Trigonal GeBi2As2I2 from first principles

The starting structure is that of MnBi2Te4 (R-3m), with Te replaced by equal parts of As and I and Mn replaced by Ge in one ordered arrangement.

How was it computed?
The geometry is from rev-vdW-DF2 (VASP, 500 eV cutoff) under symmetry constraints. Single-point runs followed with the hybrid HSE06 (VASP). Values from r2SCAN+rVV10 (VASP) follow a separate relaxation.

Computing times, on virtual CPUs of a shared server
Method | k-points | One run
rev-vdW-DF2 (VASP) | 7×7×7 | 3.8 min on 2 CPUs
r2SCAN+rVV10 (VASP) | 7×7×7 | 6.4 min on 2 CPUs
HSE06 (VASP) | 4×4×4 | 4.5 min on 8 CPUs
One run is the wall time to compute the 7-atom cell from scratch, at fixed geometry with those k-points, plus any analysis of its bands, orbitals and charges, which differs between methods.

A machine-learned potential finds that this structure, once disturbed, distorts and gains at least 24 meV per atom. Spin-orbit coupling is left out of the properties listed below, though the crystal holds Bi and I. The formation energy's elemental references include the I2 molecule.

Where are the atoms?
The crystal is trigonal (R-3m). Its primitive cell in extended XYZ format, in Å:
7
Lattice="2.099 3.6356 0 -2.099 3.6356 0 0 -2.4237 13.8814" pbc="T T T"
Ge 0 0 0
As 0 4.847 1.5
As 0 0 12.381
I 0 4.847 8.571
I 0 0 5.31
Bi 0 2.424 10.757
Bi 0 2.424 3.125

Ge has 6 As at 2.85 Å; Bi has 3 As at 2.92 and 3 I at 3.26 Å.

What does the calculation predict?
Property | Method and value
Band gap (eV) | rev-vdW-DF2 gives 0.17, HSE06 gives 0.45, r2SCAN+rVV10 gives 0.29
Formation energy (eV/atom) | rev-vdW-DF2 gives −0.258, r2SCAN+rVV10 gives −0.246
Volume per atom (Å³) | rev-vdW-DF2 gives 30.27, r2SCAN+rVV10 gives 30.02

The rev-vdW-DF2 gap is so narrow that the bands may be crossed or inverted.